Relaxed structures: Sb2S3

In Sb2S3, every Sb atom was replaced by P or Bi. Each began in the structure of Sb2S3, and the atoms and the lattice relaxed within its symmetry.

Sb2S3 (R-3m), relaxed in HSE06+D3 (VASP):
{"group": "R-3m", "cell": {"a": 3.868, "c": 28.205}, "sites": [["S", "3a", 0, 0, 0], ["S", "6c", 0, 0, 0.2195], ["Sb", "6c", 0, 0, 0.3971]]}

Sb2S3 (R-3m), relaxed in rVV10 (Quantum ESPRESSO):
{"group": "R-3m", "cell": {"a": 3.971, "c": 27.564}, "sites": [["S", "3a", 0, 0, 0], ["S", "6c", 0, 0, 0.214], ["Sb", "6c", 0, 0, 0.4001]]}

Sb2S3 (R-3m), relaxed in r2SCAN+D3(BJ) (our DFT code):
{"group": "R-3m", "cell": {"a": 3.885, "c": 27.814}, "sites": [["S", "3a", 0, 0, 0], ["S", "6c", 0, 0, 0.2171], ["Sb", "6c", 0, 0, 0.3983]]}

P2S3 (R-3m), unstable to distortion according to a learned potential, relaxed in HSE06+D3 (VASP):
{"group": "R-3m", "cell": {"a": 3.399, "c": 26.531}, "sites": [["P", "6c", 0, 0, 0.3923], ["S", "3a", 0, 0, 0], ["S", "6c", 0, 0, 0.226]]}

P2S3 (R-3m), unstable to distortion according to a learned potential, relaxed in rVV10 (Quantum ESPRESSO):
{"group": "R-3m", "cell": {"a": 3.518, "c": 26.462}, "sites": [["P", "6c", 0, 0, 0.395], ["S", "3a", 0, 0, 0], ["S", "6c", 0, 0, 0.2217]]}

P2S3 (R-3m), unstable to distortion according to a learned potential, relaxed in r2SCAN+D3(BJ) (our DFT code):
{"group": "R-3m", "cell": {"a": 3.432, "c": 26.328}, "sites": [["P", "6c", 0, 0, 0.393], ["S", "3a", 0, 0, 0], ["S", "6c", 0, 0, 0.2242]]}

Bi2S3 (R-3m), relaxed in HSE06+D3 (VASP) (doubtful: two programs disagree under rVV10):
{"group": "R-3m", "cell": {"a": 4.006, "c": 28.476}, "sites": [["Bi", "6c", 0, 0, 0.3986], ["S", "3a", 0, 0, 0], ["S", "6c", 0, 0, 0.2184]]}

Bi2S3 (R-3m), relaxed in rVV10 (Quantum ESPRESSO) (doubtful: two programs disagree under rVV10):
{"group": "R-3m", "cell": {"a": 4.083, "c": 27.73}, "sites": [["Bi", "6c", 0, 0, 0.4013], ["S", "3a", 0, 0, 0], ["S", "6c", 0, 0, 0.2128]]}
